Magnetic moments of GdNi4Si2 (P42/mnm)

The starting structure is that of TmFe4Si2 (P42/mnm), with Tm replaced by Gd, and Fe replaced by Ni.

Method
VASP relaxed the atoms and the lattice in PBE+U, with PBE PAW potentials (Si, Ni_pv, Gd), a 520 eV cutoff, Gaussian smearing of 0.1 eV, U = 6 eV on Gd f and 4×4×7 k-points along the computed cell's own vectors. The spins are collinear and spin–orbit coupling is left out, so no moment has an orbital part. An atom's moment is the part within a sphere round it, so the atoms' moments needn't add up to the cell's. In a test, a search of spin orders like the one below ended with antiparallel spins for three in four known antiferromagnets, and with parallel ones for seven in eight ferromagnets.

Computing times, on virtual CPUs of a shared Intel Xeon server
Method | k-points | Work | Runs | Total CPU time
PBE+U (VASP) | 4×4×7 | 1 cell of 14 atoms, relaxed | 5 | 21 h
A total includes any relaxation, mostly from another method's geometry, and further runs for band edges, spin states, other properties or references, whose cells and meshes can differ.

The PBE+U formation energy is against the pure elements, each relaxed by the same method, and has no fitted corrections. In a test on known compounds, such values lay typically 0.05 eV per atom from measured enthalpies, and over 0.18 in one case of ten. It doesn't show whether the crystal is stable against other compounds.

Structure
The crystal is tetragonal (P42/mnm). Its 14-atom cell in POSCAR format:
GdNi4Si2
1.0
7.2413 0 0
0 7.2413 0
0 0 3.6405
Si Ni Gd
4 8 2
Direct
0.7775 0.2225 0.5
0.2225 0.7775 0.5
0.2775 0.2775 0
0.7225 0.7225 0
0.661 0.9157 0.5
0.339 0.0843 0.5
0.161 0.5843 0
0.839 0.4157 0
0.9157 0.661 0.5
0.0843 0.339 0.5
0.5843 0.161 0
0.4157 0.839 0
0.5 0.5 0.5
0 0 0

Spin moments in μB, in the same order of atoms:
PBE+U: 0.00 0.00 0.00 0.00 0.04 0.04 0.04 0.04 0.04 0.04 0.04 0.04 6.91 6.91

Results
Property | Method and value
Net spin moment of the 14-atom cell | PBE+U gives 14.77 μB
Formation energy | PBE+U gives −0.629 eV/atom
Volume | PBE+U gives 13.64 Å³ per atom

In PBE+U the state given has parallel spins, and no gap or one of under 0.1 eV. Its spins started with sizes of 1.5 μB on Ni and 7 μB on Gd. The crystal was first relaxed from a start with the spin of Gd opposed to those of the 3d metals, and two other patterns of signs were then tried at that geometry. The first state is the one given. The nearest other had antiparallel spins that cancel, and lay 3 meV per atom of Gd above it. So small a difference leaves the true order open. The relaxation kept the symmetry of the atoms and their starting spins. Any distortions of under 0.02 Å were then averaged out.